Monoclinic Y2WMoSn2C from first principles

This crystal was modelled from Y2WMoSi2C (Cm) by replacing Si by Sn.

How was it computed?
The geometry is from r2SCAN (VASP, 520 eV cutoff) under symmetry constraints. Values from PBEsol (VASP) follow a separate relaxation.

Computing times, on virtual CPUs of a shared Intel Xeon server
Method | k-points | One run
r2SCAN (VASP) | 10×10×6 | not given
r2SCAN (GPAW) | 10×10×6 | 14 min on 8 CPUs
PBEsol (VASP) | 10×10×6 | not given
One run is the wall time to compute the 7-atom cell from scratch, at fixed geometry with those k-points, plus any analysis of its bands, orbitals and charges, which differs between methods.

The formation energy's elemental references include diamond-cubic C. The density of states is a broadened average over interpolated bands, and can be 20% or more from the value at the Fermi level itself.

What does the calculation predict?
Formation energy (eV/atom): r2SCAN gives −0.422, PBEsol gives −0.391
Volume per atom (Å³): r2SCAN gives 20.38, PBEsol gives 19.78
Density of states at E_F (states/eV per atom): r2SCAN gives 0.34, PBEsol gives 0.36

It has no band gap in r2SCAN. The machine-learned potential SevenNet-0 has no result, as it relaxes the crystal to another structure.

Where are the atoms?
data_Y2WMoSn2C
_symmetry_space_group_name_H-M 'Cm'
_symmetry_Int_Tables_number 8
_cell_length_a 11.404
_cell_length_b 3.853
_cell_length_c 7.565
_cell_angle_alpha 90
_cell_angle_beta 120.88
_cell_angle_gamma 90
loop_
_atom_site_label
_atom_site_fract_x
_atom_site_fract_y
_atom_site_fract_z
C1 0.573 0 0.2962
Sn1 0.4292 0 0.6457
Sn2 0.72 0 0.9469
Y1 0.0193 0 0.0345
Y2 0.1298 0 0.5575
Mo1 0.7715 0 0.3607
W1 0.3777 0 0.2328